Relaxed structures: Fe3Ge

In Fe3Ge, one Ge atom in 8 was replaced by Al, Sn or Sb. All runs used one cell of 32 atoms, in which the atoms and the lattice relaxed.

Al substituting for Ge in Fe3Ge (Fm-3m), 1 in 8, spin-polarized, relaxed in r2SCAN:
{"group": "Fm-3m", "cell": {"a": 11.508}, "sites": [["Al", "4b", 0, 0, 0.5], ["Fe", "8c", 0.25, 0.25, 0.25], ["Fe", "24e", 0, 0, 0.2512], ["Fe", "32f", 0.1249, 0.1249, 0.1249], ["Fe", "32f", 0.1257, 0.1257, 0.3743], ["Ge", "4a", 0, 0, 0], ["Ge", "24d", 0, 0.25, 0.25]]}

Al substituting for Ge in Fe3Ge (Fm-3m), 1 in 8, spin-polarized, relaxed in PBEsol:
{"group": "Fm-3m", "cell": {"a": 11.27}, "sites": [["Al", "4b", 0, 0, 0.5], ["Fe", "8c", 0.25, 0.25, 0.25], ["Fe", "24e", 0, 0, 0.2519], ["Fe", "32f", 0.1247, 0.1247, 0.1247], ["Fe", "32f", 0.1259, 0.1259, 0.3741], ["Ge", "4a", 0, 0, 0], ["Ge", "24d", 0, 0.25, 0.25]]}

Al substituting for Ge in Fe3Ge (Fm-3m), 1 in 8, spin-polarized, relaxed in r2SCAN+rVV10:
{"group": "Fm-3m", "cell": {"a": 11.463}, "sites": [["Al", "4b", 0, 0, 0.5], ["Fe", "8c", 0.25, 0.25, 0.25], ["Fe", "24e", 0, 0, 0.2512], ["Fe", "32f", 0.1249, 0.1249, 0.1249], ["Fe", "32f", 0.1256, 0.1256, 0.3744], ["Ge", "4a", 0, 0, 0], ["Ge", "24d", 0, 0.25, 0.25]]}

Sn substituting for Ge in Fe3Ge (Fm-3m), 1 in 8, spin-polarized, relaxed in r2SCAN:
{"group": "Fm-3m", "cell": {"a": 11.584}, "sites": [["Fe", "8c", 0.25, 0.25, 0.25], ["Fe", "24e", 0, 0, 0.25], ["Fe", "32f", 0.1246, 0.1246, 0.1246], ["Fe", "32f", 0.1291, 0.1291, 0.3709], ["Ge", "4a", 0, 0, 0], ["Ge", "24d", 0, 0.25, 0.25], ["Sn", "4b", 0, 0, 0.5]]}

Sn substituting for Ge in Fe3Ge (Fm-3m), 1 in 8, spin-polarized, relaxed in PBEsol:
{"group": "Fm-3m", "cell": {"a": 11.333}, "sites": [["Fe", "8c", 0.25, 0.25, 0.25], ["Fe", "24e", 0, 0, 0.2492], ["Fe", "32f", 0.1243, 0.1243, 0.1243], ["Fe", "32f", 0.129, 0.129, 0.371], ["Ge", "4a", 0, 0, 0], ["Ge", "24d", 0, 0.25, 0.25], ["Sn", "4b", 0, 0, 0.5]]}

Sn substituting for Ge in Fe3Ge (Fm-3m), 1 in 8, spin-polarized, relaxed in r2SCAN+rVV10:
{"group": "Fm-3m", "cell": {"a": 11.536}, "sites": [["Fe", "8c", 0.25, 0.25, 0.25], ["Fe", "24e", 0, 0, 0.25], ["Fe", "32f", 0.1246, 0.1246, 0.1246], ["Fe", "32f", 0.1291, 0.1291, 0.3709], ["Ge", "4a", 0, 0, 0], ["Ge", "24d", 0, 0.25, 0.25], ["Sn", "4b", 0, 0, 0.5]]}

Sb substituting for Ge in Fe3Ge (Fm-3m), 1 in 8, spin-polarized, relaxed in r2SCAN:
{"group": "Fm-3m", "cell": {"a": 11.574}, "sites": [["Fe", "8c", 0.25, 0.25, 0.25], ["Fe", "24e", 0, 0, 0.2495], ["Fe", "32f", 0.1246, 0.1246, 0.1246], ["Fe", "32f", 0.1286, 0.1286, 0.3714], ["Ge", "4a", 0, 0, 0], ["Ge", "24d", 0, 0.25, 0.25], ["Sb", "4b", 0, 0, 0.5]]}

Sb substituting for Ge in Fe3Ge (Fm-3m), 1 in 8, spin-polarized, relaxed in PBEsol:
{"group": "Fm-3m", "cell": {"a": 11.326}, "sites": [["Fe", "8c", 0.25, 0.25, 0.25], ["Fe", "24e", 0, 0, 0.2477], ["Fe", "32f", 0.1246, 0.1246, 0.1246], ["Fe", "32f", 0.1281, 0.1281, 0.3719], ["Ge", "4a", 0, 0, 0], ["Ge", "24d", 0, 0.25, 0.25], ["Sb", "4b", 0, 0, 0.5]]}

Sb substituting for Ge in Fe3Ge (Fm-3m), 1 in 8, spin-polarized, relaxed in r2SCAN+rVV10:
{"group": "Fm-3m", "cell": {"a": 11.53}, "sites": [["Fe", "8c", 0.25, 0.25, 0.25], ["Fe", "24e", 0, 0, 0.2495], ["Fe", "32f", 0.1246, 0.1246, 0.1246], ["Fe", "32f", 0.1286, 0.1286, 0.3714], ["Ge", "4a", 0, 0, 0], ["Ge", "24d", 0, 0.25, 0.25], ["Sb", "4b", 0, 0, 0.5]]}
